Relaxed structures: InAs

The outermost plane of As on both faces of a (110) film of InAs was replaced by N, P or Sb. The film has 8 atoms in its cell. They relaxed, at the in-plane lattice that an earlier step gave it.

A (110) film of InAs, about 9 Å thick, with N for the outermost As, relaxed in PBEsol (VASP):
8
Lattice="6.0772 0 0 0 4.2972 0 0 0 20.0228" pbc="T T F"
N 3.276 2.149 7.365
In 3.975 0 7.457
In 1.716 2.149 8.804
As 0.149 0 8.873
As 3.188 2.149 11.149
In 4.755 0 11.219
In 0.936 2.149 12.566
N 0.237 0 12.658
